CsTaOBr2Cl2 (C2)

This crystal was derived from CsTaOCl4 (C2) by replacing 50% of the Cl by Br in an ordered pattern.

r2SCAN: meta-GGA DFT (our DFT code), gave the structure
HSE06: hybrid DFT (our DFT code), at the r2SCAN geometry
PBEsol: plane-wave DFT (our DFT code), relaxed for itself

Computing times, on virtual CPUs of a shared AMD EPYC server
Method | k-points | One run
r2SCAN (our DFT code) | 7×7×4 | 91 s on 1 CPU
PBEsol (our DFT code) | 7×7×4 | 54 s on 1 CPU
r2SCAN+D3(BJ)-ATM (our DFT code) | 7×7×4 | 44 s on 1 CPU
B3PW91 (VASP) | 4×4×2 | not given
HSE06 (our DFT code) | 4×4×2 | 64 s on 1 CPU
One run is the wall time to compute the 7-atom cell from scratch, at fixed geometry with those k-points, plus any analysis of its bands, orbitals and charges, which differs between methods.

The formation energy's elemental references include the Br2 molecule.

data_CsTaOBr2Cl2
_symmetry_space_group_name_H-M 'C2'
_symmetry_Int_Tables_number 5
_cell_length_a 12.942
_cell_length_b 3.96
_cell_length_c 8.392
_cell_angle_alpha 90
_cell_angle_beta 111.88
_cell_angle_gamma 90
loop_
_atom_site_label
_atom_site_fract_x
_atom_site_fract_y
_atom_site_fract_z
O1 0 0.9967 0.5
Cl1 0.1305 0.5056 0.3636
Br1 0.3408 0.0036 0.2067
Cs1 0 0.0009 0
Ta1 0 0.4523 0.5

Property | r2SCAN | HSE06 | PBEsol
Band gap (eV) | 2.78 | 3.55 | 2.36
Formation energy (eV/atom) | −2.020 | n/a | −1.829
Volume per atom (Å³) | 28.51 | n/a | 27.66
Mean static permittivity | 7.1 | n/a | 8.7
Bulk modulus (GPa) | n/a | n/a | 14
Harmonic-mean electron mass (m_e) | 1.815 | n/a | 1.443

In r2SCAN the gap is indirect; the valence edge is mainly Br p; the conduction edge is mainly Ta d. The machine-learned potential SevenNet-0 disagrees on the volume per atom, giving 30.88 Å³. TASK in the program GPAW has no result, as it didn't converge within the allowed steps.

At 0 K, r2SCAN finds no imaginary vibration at the zone centre. Its r2SCAN energy of mixing from CsTaOCl4 and CsTaOBr4 in the C2 structure is −6 meV/atom.